Computed properties of Sc2CuO4 (R3m)

Sc2CuO4 was derived from Sc2ZnO4 (R3m; itself made from InGaZnO4 by substitution) by replacing Zn by Cu.

How was it computed?
PBEsol: plane-wave DFT (VASP), gave the structure
SevenNet-l3i5: machine-learned potential, relaxed for itself

Computing times, on virtual CPUs of a shared server
Method | k-points | One run
PBEsol (VASP) | 12×12×12 | 4.6 min on 4 CPUs
SevenNet-l3i5 | n/a | 1 s on 1 CPU
One run is the wall time to compute the 7-atom cell from scratch, at fixed geometry with those k-points, plus any analysis of its bands, orbitals and charges, which differs between methods.

PBEsol often misses the gap of magnetic compounds like this one. Bulk Sc2CuO4 was computed with parallel spins. At its relaxed geometry under PBEsol, one antiparallel start ends about 45 meV per magnetic atom higher, and no other order was tried.

Where are the atoms?
data_Sc2CuO4
_symmetry_space_group_name_H-M 'R3m'
_symmetry_Int_Tables_number 160
_cell_length_a 3.436
_cell_length_b 3.436
_cell_length_c 24.254
_cell_angle_alpha 90
_cell_angle_beta 90
_cell_angle_gamma 120
loop_
_atom_site_label
_atom_site_fract_x
_atom_site_fract_y
_atom_site_fract_z
O1 0 0 0.2959
O2 0 0 0.7045
O3 0 0 0.1265
O4 0 0 0.8755
Sc1 0 0 0.7874
Sc2 0 0 0.9936
Cu1 0 0 0.2165

What is known of its stability?
At 0 K, SevenNet-l3i5 finds no imaginary vibration in a supercell of 28 atoms.

What does the calculation predict?
Method | Formation energy (eV/atom) | Spin moment per atom (μB) | Volume per atom (Å³) | Bulk modulus (GPa)
PBEsol | −2.605 | 0.14 | 11.81 | n/a
SevenNet-l3i5 | −2.524 | n/a | 12.48 | 153

It has no band gap in PBEsol, and the states at the Fermi level are mainly Cu d and O p. In Quantum ESPRESSO, PBEsol converged to another spin state.